Relaxed structures: Cd3Zn5

Hydrostatic pressure was applied to Cd3Zn5. The atoms and the lattice relaxed at each pressure.

Cd3Zn5 (Pmm2), at 3 GPa, relaxed in PBEsol (GPAW):
{"group": "Pmm2", "cell": {"a": 2.841, "b": 9.028, "c": 5.013}, "sites": [["Cd", "1b", 0, 0.5, 0.1736], ["Cd", "1c", 0.5, 0, 0.6671], ["Cd", "1d", 0.5, 0.5, 0.6692], ["Zn", "1a", 0, 0, 0.1667], ["Zn", "2g", 0, 0.2442, 0.844], ["Zn", "2h", 0.5, 0.2372, 0.3177]]}

Cd3Zn5 (Pmm2), at 6 GPa, relaxed in PBEsol (GPAW):
{"group": "Pmm2", "cell": {"a": 2.818, "b": 8.942, "c": 4.95}, "sites": [["Cd", "1b", 0, 0.5, 0.1716], ["Cd", "1c", 0.5, 0, 0.6671], ["Cd", "1d", 0.5, 0.5, 0.6676], ["Zn", "1a", 0, 0, 0.1666], ["Zn", "2g", 0, 0.2443, 0.8437], ["Zn", "2h", 0.5, 0.2377, 0.3198]]}

Cd3Zn5 (Pmm2), at 9 GPa, relaxed in PBEsol (GPAW):
{"group": "Pmm2", "cell": {"a": 2.815, "b": 8.871, "c": 4.864}, "sites": [["Cd", "1b", 0, 0.5, 0.1683], ["Cd", "1c", 0.5, 0, 0.667], ["Cd", "1d", 0.5, 0.5, 0.6649], ["Zn", "1a", 0, 0, 0.1665], ["Zn", "2g", 0, 0.2441, 0.844], ["Zn", "2h", 0.5, 0.2383, 0.3227]]}

Cd3Zn5 (Pmm2), at 12 GPa, relaxed in PBEsol (GPAW):
{"group": "Pmm2", "cell": {"a": 2.797, "b": 8.799, "c": 4.823}, "sites": [["Cd", "1b", 0, 0.5, 0.1682], ["Cd", "1c", 0.5, 0, 0.667], ["Cd", "1d", 0.5, 0.5, 0.6648], ["Zn", "1a", 0, 0, 0.1664], ["Zn", "2g", 0, 0.2442, 0.8436], ["Zn", "2h", 0.5, 0.2386, 0.3232]]}
